Tetragonal Ba2ScVN4 from first principles

The starting structure is that of BaZrN2 (P4/nmm), with Zr replaced by equal parts of Sc and V in one ordered arrangement.

Method
VASP relaxed the cell in PBE, with PBE PAW potentials (N, Sc_sv, V_sv, Ba_sv), a 520 eV cutoff, Gaussian smearing of 0.1 eV. A copy was also relaxed with the machine-learned potential PET-OMAD-S.

Computing times, on virtual CPUs of a shared server
Method | k-points | One run
PBE (VASP) | 9×9×4 | 2.5 min on 2 CPUs
PET-OMAD-S | n/a | under 1 s on 1 CPU
One run is the wall time to compute the 8-atom cell from scratch, at fixed geometry with those k-points, plus any analysis of its bands, orbitals and charges, which differs between methods.

The density of states is a broadened average over interpolated bands, and can be 20% or more from the value at the Fermi level itself. The orbitals' densities at the program's own Fermi level add up to more than the PBE density of states. Two such values in three are over 10% too low, and some by half.

Structure
The crystal is tetragonal (P4mm). Its primitive cell in POSCAR format:
Ba2ScVN4
1.0
0 0 4.0012
-4.0012 0 0
0 -8.308 0
N Sc V Ba
4 1 1 2
Direct
0 0 0.7925
0.5 0.5 0.1751
0 0.5 0.5289
0.5 0 0.5289
0.5 0.5 0.4209
0 0 0.5865
0 0 0.1517
0.5 0.5 0.8157

Properties
Method | Formation energy (eV/atom) | Volume per atom (Å³) | Bulk modulus (GPa) | Density of states at E_F (states/eV per atom)
PBE | −1.052 | 16.63 | n/a | 0.15
PET-OMAD-S | −1.199 | 15.86 | 103 | n/a

It has no band gap in PBE, and the states at the Fermi level are mainly N p.

Stability
At 0 K, PET-OMAD-S finds no imaginary vibration in a supercell of 32 atoms.